Relaxed structures: Co2B3

In Co2B3, every Co atom was replaced by Ni, Rh, Os or Ir. Each began in the structure of Co2B3, and the atoms and the lattice relaxed within its symmetry.

Co2B3 (P63/mmc), relaxed in LDA (VASP):
{"group": "P6_3/mmc", "cell": {"a": 2.818, "c": 11.195}, "sites": [["B", "2c", "1/3", "2/3", 0.25], ["B", "4f", "1/3", "2/3", 0.0364], ["Co", "4f", "1/3", "2/3", 0.6422]]}

Co2B3 (P63/mmc), relaxed in r2SCAN+rVV10 (our DFT code):
{"group": "P6_3/mmc", "cell": {"a": 2.85, "c": 11.231}, "sites": [["B", "2c", "1/3", "2/3", 0.25], ["B", "4f", "1/3", "2/3", 0.0362], ["Co", "4f", "1/3", "2/3", 0.6421]]}

Co2B3 (P63/mmc), relaxed in MS-B86bl (VASP):
{"group": "P6_3/mmc", "cell": {"a": 2.848, "c": 11.306}, "sites": [["B", "2c", "1/3", "2/3", 0.25], ["B", "4f", "1/3", "2/3", 0.036], ["Co", "4f", "1/3", "2/3", 0.6422]]}

Co2B3 (P63/mmc), relaxed in HSE03 (our DFT code):
{"group": "P6_3/mmc", "cell": {"a": 2.822, "c": 11.268}, "sites": [["B", "2c", "1/3", "2/3", 0.25], ["B", "4f", "1/3", "2/3", 0.0371], ["Co", "4f", "1/3", "2/3", 0.6413]]}

Ni2B3 (P63/mmc), unstable to distortion according to a learned potential, relaxed in PBEsol (our DFT code):
{"group": "P6_3/mmc", "cell": {"a": 2.905, "c": 11.21}, "sites": [["B", "2c", "1/3", "2/3", 0.25], ["B", "4f", "1/3", "2/3", 0.0327], ["Ni", "4f", "1/3", "2/3", 0.6445]]}

Ni2B3 (P63/mmc), unstable to distortion according to a learned potential, relaxed in LDA (VASP):
{"group": "P6_3/mmc", "cell": {"a": 2.886, "c": 11.117}, "sites": [["B", "2c", "1/3", "2/3", 0.25], ["B", "4f", "1/3", "2/3", 0.033], ["Ni", "4f", "1/3", "2/3", 0.6445]]}

Ni2B3 (P63/mmc), unstable to distortion according to a learned potential, relaxed in r2SCAN+rVV10 (our DFT code):
{"group": "P6_3/mmc", "cell": {"a": 2.917, "c": 11.19}, "sites": [["B", "2c", "1/3", "2/3", 0.25], ["B", "4f", "1/3", "2/3", 0.0324], ["Ni", "4f", "1/3", "2/3", 0.6447]]}

Ni2B3 (P63/mmc), unstable to distortion according to a learned potential, relaxed in MS-B86bl (VASP):
{"group": "P6_3/mmc", "cell": {"a": 2.911, "c": 11.321}, "sites": [["B", "2c", "1/3", "2/3", 0.25], ["B", "4f", "1/3", "2/3", 0.0314], ["Ni", "4f", "1/3", "2/3", 0.6452]]}

Ni2B3 (P63/mmc), unstable to distortion according to a learned potential, relaxed in HSE06 (our DFT code):
{"group": "P6_3/mmc", "cell": {"a": 2.894, "c": 11.29}, "sites": [["B", "2c", "1/3", "2/3", 0.25], ["B", "4f", "1/3", "2/3", 0.0313], ["Ni", "4f", "1/3", "2/3", 0.6446]]}

Rh2B3 (P63/mmc), relaxed in PBEsol (our DFT code):
{"group": "P6_3/mmc", "cell": {"a": 3.005, "c": 12.272}, "sites": [["B", "2c", "1/3", "2/3", 0.25], ["B", "4f", "1/3", "2/3", 0.0342], ["Rh", "4f", "1/3", "2/3", 0.6402]]}

Rh2B3 (P63/mmc), relaxed in LDA (VASP):
{"group": "P6_3/mmc", "cell": {"a": 2.992, "c": 12.217}, "sites": [["B", "2c", "1/3", "2/3", 0.25], ["B", "4f", "1/3", "2/3", 0.0341], ["Rh", "4f", "1/3", "2/3", 0.6404]]}

Rh2B3 (P63/mmc), relaxed in r2SCAN+rVV10 (our DFT code):
{"group": "P6_3/mmc", "cell": {"a": 3.018, "c": 12.281}, "sites": [["B", "2c", "1/3", "2/3", 0.25], ["B", "4f", "1/3", "2/3", 0.0341], ["Rh", "4f", "1/3", "2/3", 0.6401]]}

Rh2B3 (P63/mmc), relaxed in MS-B86bl (VASP):
{"group": "P6_3/mmc", "cell": {"a": 3.018, "c": 12.333}, "sites": [["B", "2c", "1/3", "2/3", 0.25], ["B", "4f", "1/3", "2/3", 0.0337], ["Rh", "4f", "1/3", "2/3", 0.6404]]}

Rh2B3 (P63/mmc), relaxed in HSE06 (our DFT code):
{"group": "P6_3/mmc", "cell": {"a": 3.011, "c": 12.22}, "sites": [["B", "2c", "1/3", "2/3", 0.25], ["B", "4f", "1/3", "2/3", 0.0353], ["Rh", "4f", "1/3", "2/3", 0.6396]]}

Os2B3 (P63/mmc), relaxed in r2SCAN (our DFT code):
{"group": "P6_3/mmc", "cell": {"a": 2.927, "c": 12.882}, "sites": [["B", "2c", "1/3", "2/3", 0.25], ["B", "4f", "1/3", "2/3", 0.0309], ["Os", "4f", "1/3", "2/3", 0.6399]]}

Os2B3 (P63/mmc), relaxed in PBEsol (our DFT code):
{"group": "P6_3/mmc", "cell": {"a": 2.915, "c": 12.868}, "sites": [["B", "2c", "1/3", "2/3", 0.25], ["B", "4f", "1/3", "2/3", 0.0308], ["Os", "4f", "1/3", "2/3", 0.64]]}

Os2B3 (P63/mmc), relaxed in LDA (VASP):
{"group": "P6_3/mmc", "cell": {"a": 2.91, "c": 12.851}, "sites": [["B", "2c", "1/3", "2/3", 0.25], ["B", "4f", "1/3", "2/3", 0.0306], ["Os", "4f", "1/3", "2/3", 0.64]]}

Os2B3 (P63/mmc), relaxed in r2SCAN+rVV10 (our DFT code):
{"group": "P6_3/mmc", "cell": {"a": 2.921, "c": 12.874}, "sites": [["B", "2c", "1/3", "2/3", 0.25], ["B", "4f", "1/3", "2/3", 0.0308], ["Os", "4f", "1/3", "2/3", 0.6399]]}

Os2B3 (P63/mmc), relaxed in MS-B86bl (VASP):
{"group": "P6_3/mmc", "cell": {"a": 2.923, "c": 12.916}, "sites": [["B", "2c", "1/3", "2/3", 0.25], ["B", "4f", "1/3", "2/3", 0.0304], ["Os", "4f", "1/3", "2/3", 0.6402]]}

Os2B3 (P63/mmc), relaxed in HSE06 (our DFT code):
{"group": "P6_3/mmc", "cell": {"a": 2.913, "c": 12.836}, "sites": [["B", "2c", "1/3", "2/3", 0.25], ["B", "4f", "1/3", "2/3", 0.0315], ["Os", "4f", "1/3", "2/3", 0.6398]]}

Ir2B3 (P63/mmc), relaxed in PBEsol (our DFT code):
{"group": "P6_3/mmc", "cell": {"a": 3.093, "c": 12.109}, "sites": [["B", "2c", "1/3", "2/3", 0.25], ["B", "4f", "1/3", "2/3", 0.0388], ["Ir", "4f", "1/3", "2/3", 0.6391]]}

Ir2B3 (P63/mmc), relaxed in LDA (VASP):
{"group": "P6_3/mmc", "cell": {"a": 3.087, "c": 12.082}, "sites": [["B", "2c", "1/3", "2/3", 0.25], ["B", "4f", "1/3", "2/3", 0.0388], ["Ir", "4f", "1/3", "2/3", 0.6392]]}

Ir2B3 (P63/mmc), relaxed in r2SCAN+rVV10 (our DFT code):
{"group": "P6_3/mmc", "cell": {"a": 3.102, "c": 12.112}, "sites": [["B", "2c", "1/3", "2/3", 0.25], ["B", "4f", "1/3", "2/3", 0.039], ["Ir", "4f", "1/3", "2/3", 0.639]]}

Ir2B3 (P63/mmc), relaxed in MS-B86bl (VASP):
{"group": "P6_3/mmc", "cell": {"a": 3.106, "c": 12.114}, "sites": [["B", "2c", "1/3", "2/3", 0.25], ["B", "4f", "1/3", "2/3", 0.0392], ["Ir", "4f", "1/3", "2/3", 0.6394]]}

Ir2B3 (P63/mmc), relaxed in HSE03 (our DFT code):
{"group": "P6_3/mmc", "cell": {"a": 3.098, "c": 12.073}, "sites": [["B", "2c", "1/3", "2/3", 0.25], ["B", "4f", "1/3", "2/3", 0.0394], ["Ir", "4f", "1/3", "2/3", 0.639]]}

Ir2B3 (P63/mmc), relaxed in HSE06 (our DFT code):
{"group": "P6_3/mmc", "cell": {"a": 3.097, "c": 12.065}, "sites": [["B", "2c", "1/3", "2/3", 0.25], ["B", "4f", "1/3", "2/3", 0.0394], ["Ir", "4f", "1/3", "2/3", 0.639]]}

Ir2B3 (P63/mmc), held on the lattice of Co2B3, relaxed in r2SCAN (our DFT code):
{"group": "P6_3/mmc", "cell": {"a": 2.856, "c": 11.234}, "sites": [["B", "2c", "1/3", "2/3", 0.25], ["B", "4f", "1/3", "2/3", 0.0367], ["Ir", "4f", "1/3", "2/3", 0.6402]]}

Ir2B3 (P63/mmc), held on the lattice of Co2B3, relaxed in PBEsol (our DFT code):
{"group": "P6_3/mmc", "cell": {"a": 2.836, "c": 11.277}, "sites": [["B", "2c", "1/3", "2/3", 0.25], ["B", "4f", "1/3", "2/3", 0.036], ["Ir", "4f", "1/3", "2/3", 0.6404]]}

Ir2B3 (P63/mmc), held on the lattice of Co2B3, relaxed in LDA (VASP):
{"group": "P6_3/mmc", "cell": {"a": 2.818, "c": 11.195}, "sites": [["B", "2c", "1/3", "2/3", 0.25], ["B", "4f", "1/3", "2/3", 0.0358], ["Ir", "4f", "1/3", "2/3", 0.6404]]}

Ir2B3 (P63/mmc), held on the lattice of Co2B3, relaxed in r2SCAN+rVV10 (our DFT code):
{"group": "P6_3/mmc", "cell": {"a": 2.85, "c": 11.231}, "sites": [["B", "2c", "1/3", "2/3", 0.25], ["B", "4f", "1/3", "2/3", 0.0365], ["Ir", "4f", "1/3", "2/3", 0.6402]]}

Ir2B3 (P63/mmc), held on the lattice of Co2B3, relaxed in MS-B86bl (VASP):
{"group": "P6_3/mmc", "cell": {"a": 2.848, "c": 11.306}, "sites": [["B", "2c", "1/3", "2/3", 0.25], ["B", "4f", "1/3", "2/3", 0.0361], ["Ir", "4f", "1/3", "2/3", 0.6407]]}

Ir2B3 (P63/mmc), held on the lattice of Co2B3, relaxed in HSE06 (our DFT code):
{"group": "P6_3/mmc", "cell": {"a": 2.82, "c": 11.262}, "sites": [["B", "2c", "1/3", "2/3", 0.25], ["B", "4f", "1/3", "2/3", 0.0361], ["Ir", "4f", "1/3", "2/3", 0.6404]]}
